Relaxed structures: Cs2NpBr6

In Cs2NpBr6, every Br atom was replaced by Cl or I. Each began in the structure of Cs2NpBr6, and the atoms and the lattice relaxed within its symmetry.

Cs2NpBr6 (Fm-3m), spin-polarized, relaxed in LDA+U (VASP):
{"group": "Fm-3m", "cell": {"a": 10.683}, "sites": [["Br", "24e", 0, 0, 0.2576], ["Cs", "8c", 0.25, 0.25, 0.25], ["Np", "4a", 0, 0, 0]]}

Cs2NpBr6 (Fm-3m), spin-polarized, relaxed in MS-PBEl (VASP) (doubtful: the cells may be in different spin or electronic states, so their differences needn't come from the stated change):
{"group": "Fm-3m", "cell": {"a": 11.678}, "sites": [["Br", "24e", 0, 0, 0.2383], ["Cs", "8c", 0.25, 0.25, 0.25], ["Np", "4a", 0, 0, 0]]}

Cs2NpBr6 (Fm-3m), spin-polarized, relaxed in sX-LDA (VASP):
{"group": "Fm-3m", "cell": {"a": 10.807}, "sites": [["Br", "24e", 0, 0, 0.2531], ["Cs", "8c", 0.25, 0.25, 0.25], ["Np", "4a", 0, 0, 0]]}

Cs2NpCl6 (Fm-3m), spin-polarized, relaxed in LDA+U (VASP):
{"group": "Fm-3m", "cell": {"a": 10.197}, "sites": [["Cl", "24e", 0, 0, 0.2541], ["Cs", "8c", 0.25, 0.25, 0.25], ["Np", "4a", 0, 0, 0]]}

Cs2NpCl6 (Fm-3m), spin-polarized, relaxed in r2SCAN (VASP):
{"group": "Fm-3m", "cell": {"a": 10.667}, "sites": [["Cl", "24e", 0, 0, 0.2442], ["Cs", "8c", 0.25, 0.25, 0.25], ["Np", "4a", 0, 0, 0]]}

Cs2NpCl6 (Fm-3m), spin-polarized, relaxed in MS-PBEl (VASP):
{"group": "Fm-3m", "cell": {"a": 11.205}, "sites": [["Cl", "24e", 0, 0, 0.2331], ["Cs", "8c", 0.25, 0.25, 0.25], ["Np", "4a", 0, 0, 0]]}

Cs2NpI6 (Fm-3m), spin-polarized, relaxed in LDA+U (VASP):
{"group": "Fm-3m", "cell": {"a": 11.497}, "sites": [["Cs", "8c", 0.25, 0.25, 0.25], ["I", "24e", 0, 0, 0.2622], ["Np", "4a", 0, 0, 0]]}

Cs2NpI6 (Fm-3m), spin-polarized, relaxed in r2SCAN (VASP):
{"group": "Fm-3m", "cell": {"a": 12.022}, "sites": [["Cs", "8c", 0.25, 0.25, 0.25], ["I", "24e", 0, 0, 0.2492], ["Np", "4a", 0, 0, 0]]}

Cs2NpI6 (Fm-3m), spin-polarized, relaxed in MS-PBEl (VASP):
{"group": "Fm-3m", "cell": {"a": 12.538}, "sites": [["Cs", "8c", 0.25, 0.25, 0.25], ["I", "24e", 0, 0, 0.2395], ["Np", "4a", 0, 0, 0]]}

Cs2NpI6 (Fm-3m), spin-polarized, relaxed in sX-LDA (VASP):
{"group": "Fm-3m", "cell": {"a": 11.588}, "sites": [["Cs", "8c", 0.25, 0.25, 0.25], ["I", "24e", 0, 0, 0.2555], ["Np", "4a", 0, 0, 0]]}

Cs2NpI6 (Fm-3m), spin-polarized, relaxed in HSE06 (VASP):
{"group": "Fm-3m", "cell": {"a": 12.137}, "sites": [["Cs", "8c", 0.25, 0.25, 0.25], ["I", "24e", 0, 0, 0.2458], ["Np", "4a", 0, 0, 0]]}
